Relaxed structures: HfTa2AlC4

The Hf and Ta atoms of HfTa2AlC4 were arranged in different patterns on the sites that they share. All patterns used one cell of 16 atoms with 6 of these sites, and the atoms and the lattice relaxed.

HfTa2AlC4 (P-1), relaxed in r2SCAN (VASP):
{"group": "P-1", "cell": {"a": 3.151, "b": 5.454, "c": 5.489, "alpha": 99.27, "beta": 106.66, "gamma": 90.0}, "sites": [["Al", "1a", 0, 0, 0], ["C", "2i", 0.1283, 0.3695, 0.2567], ["C", "2i", 0.3751, 0.1172, 0.7505], ["Hf", "1e", 0.5, 0.5, 0], ["Ta", "2i", 0.2513, 0.7542, 0.5028]]}

HfTa2AlC4 (P-1), relaxed in PBEsol (GPAW):
{"group": "P-1", "cell": {"a": 3.139, "b": 5.427, "c": 5.473, "alpha": 99.17, "beta": 106.64, "gamma": 90.0}, "sites": [["Al", "1a", 0, 0, 0], ["C", "2i", 0.1289, 0.3697, 0.2579], ["C", "2i", 0.3752, 0.1169, 0.7506], ["Hf", "1e", 0.5, 0.5, 0], ["Ta", "2i", 0.2503, 0.7532, 0.5007]]}

HfTa2AlC4 (P1), P1 order with 58% unlike pairs, relaxed in PBEsol (GPAW):
16
Lattice="-5.2073 -1.5729 -0.0236 0.9435 3.142 -5.3697 0.9421 -3.145 -5.3717" pbc="T T T"
C -2.348 -1.554 -8.764
C -0.013 -0.002 -7.386
Ta -1.398 -1.573 -6.699
Hf -1.433 1.569 -6.702
C -2.878 -3.11 -5.999
C -2.89 -0.037 -6.041
Al 0.942 0.006 -5.375
C -0.452 -1.573 -4.714
C -0.46 1.571 -4.707
Ta -1.915 0 -4.058
Ta -1.901 -3.146 -4.048
C -3.304 -1.595 -3.42
Ta 0.472 -1.577 -2.703
Hf -4.719 0.002 -2.705
C -0.952 -0.002 -2.02
Al -0.002 -0.009 -0.013

HfTa2AlC4 (P1), relaxed in r2SCAN (VASP):
16
Lattice="-5.2061 -1.5788 -0.007 0.9595 3.1565 -5.4089 0.9588 -3.1565 -5.409" pbc="T T T"
C -2.354 -1.578 -8.829
C 0.052 -0.001 -7.459
Hf -1.385 -1.579 -6.73
Hf -1.384 1.578 -6.729
C -2.89 -3.158 -6.055
C -2.889 -0.001 -6.055
Al -4.24 -1.579 -5.436
C -0.432 -1.577 -4.704
C -0.432 1.58 -4.704
Ta -1.915 -3.157 -4.07
Ta -1.914 -0.001 -4.07
C -3.313 -1.578 -3.42
Ta -4.715 -3.157 -2.729
Ta -4.715 0 -2.729
C -0.908 -0.001 -2.05
Al -5.199 -1.579 -0.027

HfTa2AlC4 (P1), relaxed in PBEsol (GPAW):
16
Lattice="-5.184 -1.5732 -0.0082 0.9543 3.1447 -5.3913 0.9534 -3.1448 -5.3916" pbc="T T T"
C -2.344 -1.573 -8.802
C 0.052 -0.001 -7.439
Hf -1.385 -1.573 -6.712
Hf -1.384 1.572 -6.712
C -2.884 -3.146 -6.036
C -2.884 -0.001 -6.036
Al 0.955 0 -5.409
C -0.43 -1.571 -4.687
C -0.429 1.574 -4.687
Ta -1.9 -3.146 -4.055
Ta -1.9 -0.001 -4.054
C -3.298 -1.573 -3.41
Ta -4.694 -3.145 -2.72
Ta -4.694 -0.001 -2.72
C -0.902 -0.001 -2.048
Al 0.002 0 -0.018

HfTa2AlC4 (P1), P1 order with 50% unlike pairs, relaxed in r2SCAN (VASP):
16
Lattice="-5.2251 -1.5794 -0.0198 0.9494 3.1594 -5.3925 0.9486 -3.1557 -5.3905" pbc="T T T"
C -2.368 -1.558 -8.815
C -0.003 0.044 -7.41
Hf -1.409 -1.576 -6.717
Ta -1.409 1.58 -6.724
C -2.895 0.026 -6.057
C -2.879 -3.184 -6.026
Al -4.272 -4.73 -5.413
Al 0.946 -0.003 -5.405
C -0.467 1.576 -4.766
C -0.443 -1.572 -4.694
Ta -1.914 -3.156 -4.072
Ta -1.933 -0.001 -4.071
C -3.306 -1.595 -3.41
Ta -4.737 -3.152 -2.718
Hf 0.476 1.577 -2.707
C -0.955 -0.042 -2.026

HfTa2AlC4 (P1), P1 order with 50% unlike pairs, relaxed in PBEsol (GPAW):
16
Lattice="-5.2062 -1.5736 -0.0231 0.9425 3.1478 -5.37 0.9416 -3.144 -5.368" pbc="T T T"
C -2.362 -1.55 -8.783
C -0.009 0.047 -7.383
Hf -1.413 -1.57 -6.693
Ta -1.42 1.574 -6.704
C -2.875 -3.174 -6.001
C -2.892 0.028 -6.035
Al 0.94 -3.141 -5.371
Al 0.941 -0.002 -5.382
C -0.442 -1.565 -4.672
C -0.468 1.569 -4.748
Ta -1.9 -3.145 -4.051
Ta -1.92 0 -4.052
C -3.291 -1.591 -3.396
Ta -4.721 -3.141 -2.71
Hf 0.474 1.571 -2.696
C -0.955 -0.045 -2.02
